Relaxed structures: BaZrO2Se

In BaZrO2Se, every Ba atom was replaced by Ca, Sr or Pb. Each began in the structure of BaZrO2Se, and the atoms and the lattice relaxed within its symmetry.

BaZrO2Se (P4/mmm), unstable to distortion according to a learned potential, relaxed in PBEsol (GPAW):
{"group": "P4/mmm", "cell": {"a": 4.266, "c": 5.298}, "sites": [["Ba", "1d", 0.5, 0.5, 0.5], ["O", "2f", 0, 0.5, 0], ["Se", "1b", 0, 0, 0.5], ["Zr", "1a", 0, 0, 0]]}

SrZrO2Se (P4/mmm), unstable to distortion according to a learned potential, relaxed in PBEsol (GPAW):
{"group": "P4/mmm", "cell": {"a": 4.16, "c": 5.36}, "sites": [["O", "2f", 0, 0.5, 0], ["Se", "1b", 0, 0, 0.5], ["Sr", "1d", 0.5, 0.5, 0.5], ["Zr", "1a", 0, 0, 0]]}

PbZrO2Se (P4/mmm), held on the lattice of BaZrO2Se, relaxed in PBEsol (GPAW):
{"group": "P4/mmm", "cell": {"a": 4.266, "c": 5.298}, "sites": [["O", "2f", 0, 0.5, 0], ["Pb", "1d", 0.5, 0.5, 0.5], ["Se", "1b", 0, 0, 0.5], ["Zr", "1a", 0, 0, 0]]}
